Relaxed structures: Mg3P2

Biaxial strain was applied to Mg3P2 in the (0001) plane. Positive strain is tensile. The atoms and the rest of the lattice relaxed, so that the only stress is the imposed one.

Mg3P2 (P-3m1), -1% biaxial strain in the (0001) plane, relaxed in PBEsol (VASP):
{"group": "P-3m1", "cell": {"a": 4.095, "c": 6.522}, "sites": [["Mg", "1a", 0, 0, 0], ["Mg", "2d", "1/3", "2/3", 0.3565], ["P", "2d", "1/3", "2/3", 0.7686]]}

Mg3P2 (P-3m1), -0.5% biaxial strain in the (0001) plane, relaxed in PBEsol (VASP):
{"group": "P-3m1", "cell": {"a": 4.116, "c": 6.501}, "sites": [["Mg", "1a", 0, 0, 0], ["Mg", "2d", "1/3", "2/3", 0.3558], ["P", "2d", "1/3", "2/3", 0.7683]]}

Mg3P2 (P-3m1), +0.5% biaxial strain in the (0001) plane, relaxed in PBEsol (VASP):
{"group": "P-3m1", "cell": {"a": 4.157, "c": 6.46}, "sites": [["Mg", "1a", 0, 0, 0], ["Mg", "2d", "1/3", "2/3", 0.3544], ["P", "2d", "1/3", "2/3", 0.7679]]}

Mg3P2 (P-3m1), +1% biaxial strain in the (0001) plane, relaxed in PBEsol (VASP):
{"group": "P-3m1", "cell": {"a": 4.178, "c": 6.439}, "sites": [["Mg", "1a", 0, 0, 0], ["Mg", "2d", "1/3", "2/3", 0.3537], ["P", "2d", "1/3", "2/3", 0.7677]]}

Mg3P2 (P-3m1), +1% biaxial strain in the (0001) plane, other dimensions held, relaxed in PBEsol (VASP):
{"group": "P-3m1", "cell": {"a": 4.178, "c": 6.481}, "sites": [["Mg", "1a", 0, 0, 0], ["Mg", "2d", "1/3", "2/3", 0.3542], ["P", "2d", "1/3", "2/3", 0.7672]]}
